Relaxed structures: InGa3Se2S2

One point defect at a time was put into InGa3Se2S2: Se vacancy (site 1 of 2); S-on-In antisite; Ga-on-In antisite. The perfect cell has 32 atoms. Its lattice was held, and the atoms relaxed.

A neutral Se vacancy (site 1 of 2) in InGa3Se2S2 (P3m1), 32-atom cell, relaxed in PBE+D3(BJ) (GPAW):
{"group": "P3m1", "cell": {"a": 7.505, "c": 15.915}, "sites": [["Ga", "1a", 0, 0, 0.6782], ["Ga", "1a", 0, 0, 0.8323], ["Ga", "1c", "2/3", "1/3", 0.334], ["Ga", "3d", 0.0003, 0.5001, 0.6767], ["Ga", "3d", 0.0003, 0.5002, 0.8312], ["Ga", "3d", 0.151, 0.3021, 0.3334], ["In", "1c", "2/3", "1/3", 0.1702], ["In", "3d", 0.164, 0.3279, 0.1663], ["S", "1a", 0, 0, 0.0832], ["S", "1c", "2/3", "1/3", 0.8954], ["S", "3d", 0.167, 0.3341, 0.8958], ["S", "3d", 0.5007, 0.0015, 0.0898], ["Se", "1c", "2/3", "1/3", 0.602], ["Se", "3d", 0.0035, 0.5018, 0.4051], ["Se", "3d", 0.1658, 0.3316, 0.6016]]}

A neutral S-on-In antisite in InGa3Se2S2 (P3m1), 32-atom cell, spin-polarized, relaxed in PBE+D3(BJ) (GPAW):
32
Lattice="3.7526 -6.4996 0 -7.5051 0 0 0 0 -15.9148" pbc="T T T"
S -3.786 -0.036 -14.258
S -1.912 -3.311 -14.241
S 1.822 -3.288 -14.204
S -0.028 -0.071 -14.197
Ga -1.902 -5.467 -13.206
Ga 1.837 -5.467 -13.215
Ga -3.784 -2.204 -13.234
Ga -0.054 -2.23 -13.182
Ga -1.92 -5.454 -10.755
Ga 1.83 -5.457 -10.763
Ga -3.793 -2.2 -10.777
Ga -0.059 -2.217 -10.738
Se 1.84 -3.287 -9.57
Se -3.797 -0.04 -9.561
Se -0.046 -0.039 -9.563
Se -1.94 -3.292 -9.545
Se 1.769 -5.353 -6.466
Se -2.114 -5.299 -6.44
Se -0.092 -2.157 -6.443
Se -3.871 -2.091 -6.416
Ga -0.204 -6.362 -5.418
Ga 1.781 -3.21 -5.194
Ga -1.984 -3.145 -5.178
Ga -0.173 -0.008 -5.228
S 0.224 -6.066 -3.171
In 1.867 -3.303 -2.597
In -1.942 -3.209 -2.575
In -0.018 -0.048 -2.631
S -1.417 -5.66 -1.935
S -0.007 -2.2 -1.351
S -3.767 -2.294 -1.229
S 2.692 -5.038 -1.007

A neutral Ga-on-In antisite in InGa3Se2S2 (P3m1), 32-atom cell, relaxed in PBE+D3(BJ) (GPAW):
{"group": "P3m1", "cell": {"a": 7.505, "c": 15.915}, "sites": [["Ga", "1a", 0, 0, 0.6791], ["Ga", "1a", 0, 0, 0.8335], ["Ga", "1c", "2/3", "1/3", 0.1632], ["Ga", "1c", "2/3", "1/3", 0.3198], ["Ga", "3d", 0.1655, 0.331, 0.3299], ["Ga", "3d", 0.5, 0, 0.8331], ["Ga", "3d", 0.5001, 0.0001, 0.679], ["In", "3d", 0.1643, 0.3286, 0.1663], ["S", "1a", 0, 0, 0.0845], ["S", "1c", "2/3", "1/3", 0.8973], ["S", "3d", 0.1669, 0.3338, 0.8976], ["S", "3d", 0.5072, 0.0143, 0.0928], ["Se", "1a", 0, 0, 0.4069], ["Se", "1c", "2/3", "1/3", 0.6037], ["Se", "3d", 0.1667, 0.3334, 0.6037], ["Se", "3d", 0.5029, 0.0058, 0.4015]]}
